Relaxed structures: Ti2RuNi2Al5

Films of Ti2RuNi2Al5 with (101) faces were cut to different thicknesses. Each has the bulk's composition, and bare surfaces. Indices refer to the conventional cell of the ordered crystal (P4/mmm). The in-plane lattice was held at the bulk's, and all atoms relaxed.

The (101) surface of Ti2RuNi2Al5 (P4/mmm), 5.7 Å film, relaxed in r2SCAN:
20
Lattice="16.6854 0 0 0 2.9055 0 0 0 18.1927" pbc="T T F"
Al 0.667 1.453 6.284
Al 3.953 1.453 6.534
Ti 10.382 0 7.264
Ni 2.206 0 7.476
Ru 15.889 0 7.598
Ni 13.096 0 7.691
Al 8.093 1.453 7.855
Ti 5.585 0 8.243
Al 0.667 1.453 9.067
Al 3.391 1.453 9.14
Al 11.767 1.453 9.052
Al 14.491 1.453 9.126
Ti 9.573 0 9.95
Al 7.065 1.453 10.338
Ni 2.062 0 10.501
Ru 15.955 0 10.595
Ni 12.952 0 10.717
Ti 4.776 0 10.929
Al 11.205 1.453 11.658
Al 14.491 1.453 11.909

The (101) surface of Ti2RuNi2Al5 (P4/mmm), 5.7 Å film, relaxed in PBEsol:
20
Lattice="16.5808 0 0 0 2.8999 0 0 0 18.1927" pbc="T T F"
Al 0.674 1.45 6.282
Al 3.97 1.45 6.557
Ti 10.306 0 7.253
Ni 2.213 0 7.485
Ru 15.79 0 7.603
Ni 13.018 0 7.668
Al 8.025 1.45 7.836
Ti 5.561 0 8.287
Al 11.682 1.45 9.032
Al 0.674 1.45 9.072
Al 14.389 1.45 9.121
Al 3.381 1.45 9.161
Ti 9.502 0 9.906
Al 7.039 1.45 10.356
Ni 2.045 0 10.525
Ru 15.854 0 10.589
Ni 12.85 0 10.708
Ti 4.757 0 10.94
Al 11.093 1.45 11.636
Al 14.389 1.45 11.911

The (101) surface of Ti2RuNi2Al5 (P4/mmm), 8.6 Å film, relaxed in r2SCAN:
30
Lattice="16.6854 0 0 0 2.9055 0 0 0 21.0469" pbc="T T F"
Al 0.986 1.453 6.479
Ti 10.17 0 6.984
Al 4.067 1.453 7.001
Ni 13.123 0 7.39
Ru 16.004 0 7.534
Al 7.91 1.453 7.73
Ni 2.317 0 7.933
Al 11.722 1.453 8.63
Ti 5.643 0 8.69
Al 14.421 1.453 8.857
Al 0.573 1.453 9.18
Ti 9.581 0 9.608
Al 3.44 1.453 9.647
Ni 12.845 0 10.277
Ru 15.667 0 10.523
Al 7.325 1.453 10.523
Ni 1.804 0 10.77
Ti 5.068 0 11.439
Al 11.209 1.453 11.4
Al 14.076 1.453 11.867
Al 0.228 1.453 12.19
Ti 9.006 0 12.357
Al 2.927 1.453 12.417
Ni 12.332 0 13.113
Al 6.739 1.453 13.316
Ru 15.331 0 13.513
Ni 1.526 0 13.657
Al 10.582 1.453 14.046
Ti 4.479 0 14.063
Al 13.663 1.453 14.568

The (101) surface of Ti2RuNi2Al5 (P4/mmm), 8.6 Å film, relaxed in PBEsol:
30
Lattice="16.5808 0 0 0 2.8999 0 0 0 21.0469" pbc="T T F"
Al 1.02 1.45 6.487
Ti 10.065 0 6.971
Al 4.096 1.45 7.035
Ni 13.066 0 7.369
Ru 15.931 0 7.55
Al 7.815 1.45 7.708
Ni 2.343 0 7.964
Al 11.636 1.45 8.585
Ti 5.615 0 8.748
Al 14.334 1.45 8.847
Al 0.597 1.45 9.199
Ti 9.497 0 9.567
Al 3.444 1.45 9.69
Ni 12.751 0 10.247
Ru 15.569 0 10.523
Al 7.279 1.45 10.523
Ni 1.806 0 10.8
Al 11.113 1.45 11.357
Ti 5.06 0 11.48
Al 13.96 1.45 11.848
Al 0.223 1.45 12.2
Ti 8.942 0 12.299
Al 2.921 1.45 12.462
Ni 12.214 0 13.083
Al 6.742 1.45 13.339
Ru 15.207 0 13.497
Ni 1.491 0 13.678
Al 10.461 1.45 14.012
Ti 4.492 0 14.076
Al 13.537 1.45 14.56

The (101) surface of Ti2RuNi2Al5 (P4/mmm), 11.4 Å film, relaxed in r2SCAN:
40
Lattice="16.6854 0 0 0 2.9055 0 0 0 23.9011" pbc="T T F"
Al 1.068 1.453 6.518
Ti 10.063 0 6.944
Al 4.076 1.453 7.083
Ni 13.12 0 7.313
Ru 16.058 0 7.508
Al 7.848 1.453 7.782
Ni 2.342 0 8.023
Al 11.692 1.453 8.526
Ti 5.612 0 8.769
Al 14.412 1.453 8.762
Al 0.594 1.453 9.208
Ti 9.587 0 9.598
Al 3.432 1.453 9.765
Ni 12.812 0 10.175
Ru 15.63 0 10.456
Al 7.323 1.453 10.558
Ni 1.777 0 10.914
Al 11.219 1.453 11.343
Ti 5.073 0 11.554
Al 14.02 1.453 11.767
Al 0.12 1.453 12.134
Ti 9.067 0 12.347
Al 2.921 1.453 12.558
Ni 12.363 0 12.987
Al 6.817 1.453 13.343
Ru 15.196 0 13.446
Ni 1.328 0 13.726
Al 10.708 1.453 14.136
Ti 4.553 0 14.303
Al 13.546 1.453 14.693
Ti 8.528 0 15.132
Al 16.413 1.453 15.139
Al 2.448 1.453 15.375
Ni 11.797 0 15.879
Al 6.292 1.453 16.119
Ru 14.767 0 16.393
Ni 1.02 0 16.589
Al 10.064 1.453 16.819
Ti 4.077 0 16.957
Al 13.072 1.453 17.383

The (101) surface of Ti2RuNi2Al5 (P4/mmm), 11.4 Å film, relaxed in PBEsol:
40
Lattice="16.5808 0 0 0 2.8999 0 0 0 23.9011" pbc="T T F"
Al 1.093 1.45 6.521
Ti 9.962 0 6.954
Al 4.106 1.45 7.1
Ni 13.052 0 7.31
Ru 15.978 0 7.53
Al 7.755 1.45 7.762
Ni 2.368 0 8.041
Al 11.603 1.45 8.509
Ti 5.586 0 8.816
Al 14.324 1.45 8.763
Al 0.622 1.45 9.225
Ti 9.498 0 9.578
Al 3.433 1.45 9.792
Ni 12.722 0 10.161
Ru 15.54 0 10.459
Al 7.274 1.45 10.563
Ni 1.785 0 10.936
Al 11.124 1.45 11.318
Ti 5.06 0 11.579
Al 13.921 1.45 11.756
Al 0.131 1.45 12.145
Ti 8.991 0 12.323
Al 2.927 1.45 12.583
Ni 12.266 0 12.965
Al 6.777 1.45 13.338
Ru 15.092 0 13.442
Ni 1.329 0 13.74
Al 10.618 1.45 14.109
Ti 4.554 0 14.323
Al 13.429 1.45 14.677
Ti 8.465 0 15.085
Al 16.308 1.45 15.138
Al 2.448 1.45 15.393
Ni 11.683 0 15.86
Al 6.297 1.45 16.139
Ru 14.654 0 16.371
Ni 1 0 16.592
Al 9.945 1.45 16.802
Ti 4.089 0 16.947
Al 12.958 1.45 17.38
